Relaxed structures: TiS2

The crystal structure of TiS2 was changed from C2/m to pyrite, octahedral (1T) or trigonal prismatic (2H). The composition was held, and the atoms and the lattice relaxed within each structure's symmetry.

TiS2 (C2/m), relaxed in r2SCAN+D3(BJ) (VASP):
{"group": "C2/m", "cell": {"a": 14.595, "b": 4.763, "c": 7.81, "beta": 106.51}, "sites": [["S", "4i", 0.0576, 0, 0.8573], ["S", "4i", 0.1253, 0.5, 0.1961], ["S", "4i", 0.1425, 0, 0.4983], ["S", "4i", 0.2301, 0.5, 0.8568], ["Ti", "4i", 0.1079, 0, 0.18], ["Ti", "4i", 0.2082, 0, 0.7851]]}

TiS2 (C2/m), relaxed in rev-vdW-DF2 (VASP):
{"group": "C2/m", "cell": {"a": 14.578, "b": 4.776, "c": 7.805, "beta": 106.59}, "sites": [["S", "4i", 0.0575, 0, 0.8519], ["S", "4i", 0.1215, 0.5, 0.1887], ["S", "4i", 0.1485, 0, 0.4966], ["S", "4i", 0.2292, 0.5, 0.8581], ["Ti", "4i", 0.1069, 0, 0.1772], ["Ti", "4i", 0.2107, 0, 0.7867]]}

TiS2 (C2/m), relaxed in vdW-DF2 (VASP):
{"group": "C2/m", "cell": {"a": 14.84, "b": 4.844, "c": 8.251, "beta": 106.33}, "sites": [["S", "4i", 0.0595, 0, 0.8755], ["S", "4i", 0.1199, 0, 0.4922], ["S", "4i", 0.1358, 0.5, 0.2117], ["S", "4i", 0.2249, 0.5, 0.8363], ["Ti", "4i", 0.1162, 0, 0.1856], ["Ti", "4i", 0.1938, 0, 0.7606]]}

TiS2 (C2/m), relaxed in LDA (SIESTA):
{"group": "C2/m", "cell": {"a": 14.296, "b": 4.73, "c": 7.637, "beta": 106.81}, "sites": [["S", "4i", 0.0569, 0, 0.8427], ["S", "4i", 0.1159, 0.5, 0.179], ["S", "4i", 0.1567, 0, 0.4945], ["S", "4i", 0.2268, 0.5, 0.8569], ["Ti", "4i", 0.1073, 0, 0.1722], ["Ti", "4i", 0.2138, 0, 0.7907]]}

TiS2 (P63/mmc), relaxed in LDA (SIESTA):
{"group": "P6_3/mmc", "cell": {"a": 3.278, "c": 11.458}, "sites": [["S", "4f", "1/3", "2/3", 0.6199], ["Ti", "2c", "1/3", "2/3", 0.25]]}
